Relaxed structures: Cu7Si

One point defect at a time was put into Cu7Si: Cu vacancy (next to 12 Cu); Cu vacancy (next to 10 Cu and 2 Si). The perfect cell has 32 atoms. Its lattice was held, and the atoms relaxed.

A neutral Cu vacancy (next to 12 Cu) in Cu7Si (Fm-3m), 32-atom cell, relaxed in r2SCAN:
{"group": "Pm-3m", "cell": {"a": 7.168}, "sites": [["Cu", "3c", 0, 0.5, 0.5], ["Cu", "12i", 0, 0.2479, 0.2479], ["Cu", "12j", 0.2496, 0.2496, 0.5], ["Si", "1b", 0.5, 0.5, 0.5], ["Si", "3d", 0, 0, 0.5]]}

A neutral Cu vacancy (next to 12 Cu) in Cu7Si (Fm-3m), 32-atom cell, relaxed in PBEsol:
{"group": "Pm-3m", "cell": {"a": 7.146}, "sites": [["Cu", "3c", 0, 0.5, 0.5], ["Cu", "12i", 0, 0.2477, 0.2477], ["Cu", "12j", 0.2496, 0.2496, 0.5], ["Si", "1b", 0.5, 0.5, 0.5], ["Si", "3d", 0, 0, 0.5]]}

A neutral Cu vacancy (next to 10 Cu and 2 Si) in Cu7Si (Fm-3m), 32-atom cell, relaxed in r2SCAN:
{"group": "Cmmm", "cell": {"a": 10.137, "b": 10.137, "c": 7.168}, "sites": [["Cu", "2a", 0, 0, 0], ["Cu", "2c", 0, 0.5, 0.5], ["Cu", "2d", 0, 0, 0.5], ["Cu", "4e", 0.25, 0.25, 0], ["Cu", "4f", 0.25, 0.25, 0.5], ["Cu", "4h", 0.2491, 0.5, 0.5], ["Cu", "4i", 0, 0.2516, 0], ["Cu", "16r", 0.1241, 0.3772, 0.245], ["Cu", "16r", 0.1249, 0.1261, 0.2508], ["Si", "4g", 0.2489, 0.5, 0], ["Si", "4j", 0, 0.2534, 0.5]]}

A neutral Cu vacancy (next to 10 Cu and 2 Si) in Cu7Si (Fm-3m), 32-atom cell, relaxed in PBEsol:
{"group": "Cmmm", "cell": {"a": 10.106, "b": 10.106, "c": 7.146}, "sites": [["Cu", "2a", 0, 0, 0], ["Cu", "2c", 0, 0.5, 0.5], ["Cu", "2d", 0, 0, 0.5], ["Cu", "4e", 0.25, 0.25, 0], ["Cu", "4f", 0.25, 0.25, 0.5], ["Cu", "4h", 0.2492, 0.5, 0.5], ["Cu", "4i", 0, 0.2517, 0], ["Cu", "16r", 0.124, 0.3772, 0.2451], ["Cu", "16r", 0.1249, 0.126, 0.2507], ["Si", "4g", 0.248, 0.5, 0], ["Si", "4j", 0, 0.253, 0.5]]}
